Computed properties of HgGeSb2Te5 (P3m1)

The starting structure is that of Ge2Sb2Te5 (P-3m1), with 1/2 of the Ge replaced by Hg in one ordered arrangement.

Method
rev-vdW-DF2: plane-wave DFT (VASP), gave the structure

Computing times, on virtual CPUs of a shared server
Method | k-points | One run
rev-vdW-DF2 (VASP) | 7×7×2 | 4 min on 1 CPU
r2SCAN+rVV10 (VASP) | 7×7×2 | 12 min on 1 CPU
HSE06 (VASP) | 4×4×1 | 6.1 min on 1 CPU
One run is the wall time to compute the 9-atom cell from scratch, at fixed geometry with those k-points, plus any analysis of its bands, orbitals and charges, which differs between methods.

Properties
Property | rev-vdW-DF2
Formation energy (eV/atom) | −0.092
Volume per atom (Å³) | 30.24

It has no band gap in rev-vdW-DF2.

Structure
The crystal is trigonal (P3m1). Its primitive cell in POSCAR format:
HgGeSb2Te5
1.0
2.1665 -3.7524 0
-4.3329 0 0
0 0 -16.7374
Ge Sb Te Hg
1 2 5 1
Direct
0.6667 0.3333 0.8968
0 0 0.3217
0 0 0.6795
0 0 0.995
0.6667 0.3333 0.2064
0.3333 0.6667 0.7979
0.3333 0.6667 0.4244
0.6667 0.3333 0.5767
0.3333 0.6667 0.1016

Hg has 6 Te at 3.06 to 3.07 Å; Ge has 6 Te at 2.99 to 3.00 Å; Sb has 6 Te at 3.04 to 3.19 Å.